Relaxed structures: InGaO3

In InGaO3 at 9 GPa, every In atom was replaced by Y, La or Bi. Each began in the structure of InGaO3, and the atoms and the lattice relaxed at 9 GPa within its symmetry.

YGaO3 (I4/mcm), at 9 GPa, relaxed in PBE (VASP):
{"group": "I4/mcm", "cell": {"a": 5.312, "c": 7.625}, "sites": [["Ga", "4c", 0, 0, 0], ["O", "4a", 0, 0, 0.25], ["O", "8h", 0.1766, 0.3234, 0], ["Y", "4b", 0, 0.5, 0.25]]}

LaGaO3 (I4/mcm), at 9 GPa, relaxed in PBE (VASP):
{"group": "I4/mcm", "cell": {"a": 5.43, "c": 7.83}, "sites": [["Ga", "4c", 0, 0, 0], ["La", "4b", 0, 0.5, 0.25], ["O", "4a", 0, 0, 0.25], ["O", "8h", 0.195, 0.305, 0]]}

BiGaO3 (I4/mcm), at 9 GPa, relaxed in PBE (VASP):
{"group": "I4/mcm", "cell": {"a": 5.383, "c": 7.868}, "sites": [["Bi", "4b", 0, 0.5, 0.25], ["Ga", "4c", 0, 0, 0], ["O", "4a", 0, 0, 0.25], ["O", "8h", 0.1883, 0.3117, 0]]}
